Relaxed structures: Mg4La2PtPd

In Mg4La2PtPd, one La atom in 6 (next to 10 Mg and 3 Pd) was replaced by Y, Ba or Lu. All runs used one cell of 24 atoms, in which the atoms and the lattice relaxed.

Mg4La2PtPd (Amm2), relaxed in r2SCAN+SOC:
{"group": "Amm2", "cell": {"a": 8.326, "b": 4.322, "c": 10.485}, "sites": [["La", "2a", 0, 0, 0.9989], ["La", "2b", 0.5, 0, 0.8787], ["Mg", "4c", 0.1967, 0, 0.2846], ["Mg", "4c", 0.3068, 0, 0.5958], ["Pd", "2a", 0, 0, 0.7162], ["Pt", "2b", 0.5, 0, 0.1658]]}

Mg4La2PtPd (Amm2), relaxed in HISS:
{"group": "Amm2", "cell": {"a": 8.384, "b": 4.316, "c": 10.521}, "sites": [["La", "2a", 0, 0, 0.9989], ["La", "2b", 0.5, 0, 0.8784], ["Mg", "4c", 0.1971, 0, 0.2851], ["Mg", "4c", 0.3063, 0, 0.5955], ["Pd", "2a", 0, 0, 0.7168], ["Pt", "2b", 0.5, 0, 0.1653]]}

Y substituting for La (next to 10 Mg and 3 Pd) in Mg4La2PtPd (Amm2), 1 in 6, relaxed in r2SCAN:
{"group": "Amm2", "cell": {"a": 8.337, "b": 12.865, "c": 10.438}, "sites": [["La", "2b", 0.5, 0, 0.1198], ["La", "4d", 0, 0.168, 0.5008], ["La", "4e", 0.5, 0.1658, 0.6216], ["Mg", "4c", 0.1935, 0, 0.7183], ["Mg", "4c", 0.3059, 0, 0.404], ["Mg", "8f", 0.195, 0.1655, 0.2121], ["Mg", "8f", 0.3039, 0.1658, 0.9056], ["Pd", "2a", 0, 0, 0.2798], ["Pd", "4d", 0, 0.1658, 0.7888], ["Pt", "2b", 0.5, 0, 0.8339], ["Pt", "4e", 0.5, 0.167, 0.3332], ["Y", "2a", 0, 0, 0.0006]]}

Y substituting for La (next to 10 Mg and 3 Pd) in Mg4La2PtPd (Amm2), 1 in 6, relaxed in PBEsol:
{"group": "Amm2", "cell": {"a": 8.295, "b": 12.718, "c": 10.315}, "sites": [["La", "2b", 0.5, 0, 0.1211], ["La", "4d", 0, 0.1677, 0.4996], ["La", "4e", 0.5, 0.166, 0.6224], ["Mg", "4c", 0.1941, 0, 0.7156], ["Mg", "4c", 0.3048, 0, 0.4064], ["Mg", "8f", 0.195, 0.1657, 0.2104], ["Mg", "8f", 0.3032, 0.1658, 0.9076], ["Pd", "2a", 0, 0, 0.2813], ["Pd", "4d", 0, 0.1658, 0.7891], ["Pt", "2b", 0.5, 0, 0.8335], ["Pt", "4e", 0.5, 0.167, 0.3328], ["Y", "2a", 0, 0, 0.9991]]}

Y substituting for La (next to 10 Mg and 3 Pd) in Mg4La2PtPd (Amm2), 1 in 6, relaxed in HSE06:
{"group": "Amm2", "cell": {"a": 8.371, "b": 12.84, "c": 10.442}, "sites": [["La", "2b", 0.5, 0, 0.1203], ["La", "4d", 0, 0.168, 0.5005], ["La", "4e", 0.5, 0.1655, 0.6223], ["Mg", "4c", 0.1942, 0, 0.7174], ["Mg", "4c", 0.3052, 0, 0.4043], ["Mg", "8f", 0.1957, 0.1658, 0.2117], ["Mg", "8f", 0.3037, 0.166, 0.9062], ["Pd", "2a", 0, 0, 0.2784], ["Pd", "4d", 0, 0.1652, 0.789], ["Pt", "2b", 0.5, 0, 0.8344], ["Pt", "4e", 0.5, 0.1669, 0.3333], ["Y", "2a", 0, 0, 0.0004]]}

Y substituting for La (next to 10 Mg and 3 Pd) in Mg4La2PtPd (Amm2), 1 in 6, relaxed in HISS:
{"group": "Amm2", "cell": {"a": 8.375, "b": 12.87, "c": 10.469}, "sites": [["La", "2b", 0.5, 0, 0.1199], ["La", "4d", 0, 0.1682, 0.5011], ["La", "4e", 0.5, 0.1655, 0.6221], ["Mg", "4c", 0.1943, 0, 0.7181], ["Mg", "4c", 0.3054, 0, 0.4036], ["Mg", "8f", 0.1961, 0.1659, 0.2122], ["Mg", "8f", 0.304, 0.166, 0.9056], ["Pd", "2a", 0, 0, 0.2772], ["Pd", "4d", 0, 0.1649, 0.7889], ["Pt", "2b", 0.5, 0, 0.8346], ["Pt", "4e", 0.5, 0.1668, 0.3335], ["Y", "2a", 0, 0, 0.001]]}

Ba substituting for La (next to 10 Mg and 3 Pd) in Mg4La2PtPd (Amm2), 1 in 6, relaxed in r2SCAN:
{"group": "Amm2", "cell": {"a": 8.371, "b": 12.97, "c": 10.631}, "sites": [["Ba", "2a", 0, 0, 0.0016], ["La", "2b", 0.5, 0, 0.1209], ["La", "4d", 0, 0.1669, 0.5011], ["La", "4e", 0.5, 0.1679, 0.6209], ["Mg", "4c", 0.1966, 0, 0.7135], ["Mg", "4c", 0.3076, 0, 0.406], ["Mg", "8f", 0.198, 0.1662, 0.2192], ["Mg", "8f", 0.3097, 0.1677, 0.9015], ["Pd", "2a", 0, 0, 0.2972], ["Pd", "4d", 0, 0.1714, 0.7751], ["Pt", "2b", 0.5, 0, 0.8346], ["Pt", "4e", 0.5, 0.1653, 0.3341]]}

Ba substituting for La (next to 10 Mg and 3 Pd) in Mg4La2PtPd (Amm2), 1 in 6, relaxed in PBEsol:
{"group": "Amm2", "cell": {"a": 8.323, "b": 12.817, "c": 10.489}, "sites": [["Ba", "2a", 0, 0, 0.0006], ["La", "2b", 0.5, 0, 0.1221], ["La", "4d", 0, 0.1671, 0.4996], ["La", "4e", 0.5, 0.1677, 0.6225], ["Mg", "4c", 0.1959, 0, 0.7117], ["Mg", "4c", 0.3066, 0, 0.4082], ["Mg", "8f", 0.198, 0.1659, 0.2162], ["Mg", "8f", 0.3079, 0.1677, 0.9042], ["Pd", "2a", 0, 0, 0.2974], ["Pd", "4d", 0, 0.1716, 0.7761], ["Pt", "2b", 0.5, 0, 0.8336], ["Pt", "4e", 0.5, 0.1653, 0.3336]]}

Ba substituting for La (next to 10 Mg and 3 Pd) in Mg4La2PtPd (Amm2), 1 in 6, relaxed in HSE06:
{"group": "Amm2", "cell": {"a": 8.409, "b": 12.94, "c": 10.633}, "sites": [["Ba", "2a", 0, 0, 0.0012], ["La", "2b", 0.5, 0, 0.122], ["La", "4d", 0, 0.1667, 0.5006], ["La", "4e", 0.5, 0.1678, 0.6219], ["Mg", "4c", 0.197, 0, 0.7131], ["Mg", "4c", 0.3068, 0, 0.4064], ["Mg", "8f", 0.1986, 0.1666, 0.2181], ["Mg", "8f", 0.3094, 0.1677, 0.9025], ["Pd", "2a", 0, 0, 0.2955], ["Pd", "4d", 0, 0.1714, 0.7755], ["Pt", "2b", 0.5, 0, 0.8344], ["Pt", "4e", 0.5, 0.165, 0.3339]]}

Ba substituting for La (next to 10 Mg and 3 Pd) in Mg4La2PtPd (Amm2), 1 in 6, relaxed in HISS:
{"group": "Amm2", "cell": {"a": 8.417, "b": 12.968, "c": 10.66}, "sites": [["Ba", "2a", 0, 0, 0.0013], ["La", "2b", 0.5, 0, 0.1218], ["La", "4d", 0, 0.1664, 0.501], ["La", "4e", 0.5, 0.1678, 0.6215], ["Mg", "4c", 0.1977, 0, 0.7136], ["Mg", "4c", 0.307, 0, 0.4059], ["Mg", "8f", 0.1989, 0.1668, 0.2187], ["Mg", "8f", 0.3099, 0.1677, 0.9021], ["Pd", "2a", 0, 0, 0.2941], ["Pd", "4d", 0, 0.1712, 0.7754], ["Pt", "2b", 0.5, 0, 0.835], ["Pt", "4e", 0.5, 0.1649, 0.3342]]}

Lu substituting for La (next to 10 Mg and 3 Pd) in Mg4La2PtPd (Amm2), 1 in 6, relaxed in r2SCAN:
{"group": "Amm2", "cell": {"a": 8.347, "b": 12.81, "c": 10.417}, "sites": [["La", "2b", 0.5, 0, 0.1196], ["La", "4d", 0, 0.1682, 0.5007], ["La", "4e", 0.5, 0.1653, 0.6218], ["Lu", "2a", 0, 0, 0.9995], ["Mg", "4c", 0.193, 0, 0.7194], ["Mg", "4c", 0.3048, 0, 0.4033], ["Mg", "8f", 0.1945, 0.1657, 0.211], ["Mg", "8f", 0.3033, 0.1656, 0.9065], ["Pd", "2a", 0, 0, 0.2737], ["Pd", "4d", 0, 0.1642, 0.7926], ["Pt", "2b", 0.5, 0, 0.8344], ["Pt", "4e", 0.5, 0.1668, 0.3328]]}

Lu substituting for La (next to 10 Mg and 3 Pd) in Mg4La2PtPd (Amm2), 1 in 6, relaxed in PBEsol:
{"group": "Amm2", "cell": {"a": 8.307, "b": 12.666, "c": 10.297}, "sites": [["La", "2b", 0.5, 0, 0.121], ["La", "4d", 0, 0.1678, 0.4995], ["La", "4e", 0.5, 0.1655, 0.6225], ["Lu", "2a", 0, 0, 0.9981], ["Mg", "4c", 0.1938, 0, 0.7165], ["Mg", "4c", 0.3038, 0, 0.4058], ["Mg", "8f", 0.1946, 0.166, 0.2095], ["Mg", "8f", 0.3027, 0.1656, 0.9083], ["Pd", "2a", 0, 0, 0.2761], ["Pd", "4d", 0, 0.1643, 0.7926], ["Pt", "2b", 0.5, 0, 0.8338], ["Pt", "4e", 0.5, 0.1669, 0.3323]]}

Lu substituting for La (next to 10 Mg and 3 Pd) in Mg4La2PtPd (Amm2), 1 in 6, relaxed in r2SCAN+SOC:
{"group": "Amm2", "cell": {"a": 8.327, "b": 12.824, "c": 10.413}, "sites": [["La", "2b", 0.5, 0, 0.1199], ["La", "4d", 0, 0.1683, 0.5008], ["La", "4e", 0.5, 0.1654, 0.6221], ["Lu", "2a", 0, 0, 0.9995], ["Mg", "4c", 0.1935, 0, 0.7195], ["Mg", "4c", 0.3051, 0, 0.4032], ["Mg", "8f", 0.1948, 0.1657, 0.2113], ["Mg", "8f", 0.3037, 0.1655, 0.9063], ["Pd", "2a", 0, 0, 0.2734], ["Pd", "4d", 0, 0.164, 0.7926], ["Pt", "2b", 0.5, 0, 0.8339], ["Pt", "4e", 0.5, 0.1668, 0.3325]]}

Lu substituting for La (next to 10 Mg and 3 Pd) in Mg4La2PtPd (Amm2), 1 in 6, relaxed in HSE06:
{"group": "Amm2", "cell": {"a": 8.378, "b": 12.799, "c": 10.43}, "sites": [["La", "2b", 0.5, 0, 0.1201], ["La", "4d", 0, 0.1684, 0.5007], ["La", "4e", 0.5, 0.1651, 0.6225], ["Lu", "2a", 0, 0, 0.9995], ["Mg", "4c", 0.1938, 0, 0.7182], ["Mg", "4c", 0.3043, 0, 0.4038], ["Mg", "8f", 0.1954, 0.166, 0.2111], ["Mg", "8f", 0.3034, 0.1659, 0.9066], ["Pd", "2a", 0, 0, 0.2739], ["Pd", "4d", 0, 0.164, 0.7918], ["Pt", "2b", 0.5, 0, 0.8347], ["Pt", "4e", 0.5, 0.1667, 0.3328]]}

Lu substituting for La (next to 10 Mg and 3 Pd) in Mg4La2PtPd (Amm2), 1 in 6, relaxed in HISS:
{"group": "Amm2", "cell": {"a": 8.381, "b": 12.829, "c": 10.456}, "sites": [["La", "2b", 0.5, 0, 0.1196], ["La", "4d", 0, 0.1685, 0.5012], ["La", "4e", 0.5, 0.165, 0.6222], ["Lu", "2a", 0, 0, 0.0001], ["Mg", "4c", 0.1939, 0, 0.7189], ["Mg", "4c", 0.3045, 0, 0.4032], ["Mg", "8f", 0.1957, 0.166, 0.2116], ["Mg", "8f", 0.3037, 0.1659, 0.9061], ["Pd", "2a", 0, 0, 0.2724], ["Pd", "4d", 0, 0.1637, 0.7918], ["Pt", "2b", 0.5, 0, 0.8349], ["Pt", "4e", 0.5, 0.1666, 0.333]]}
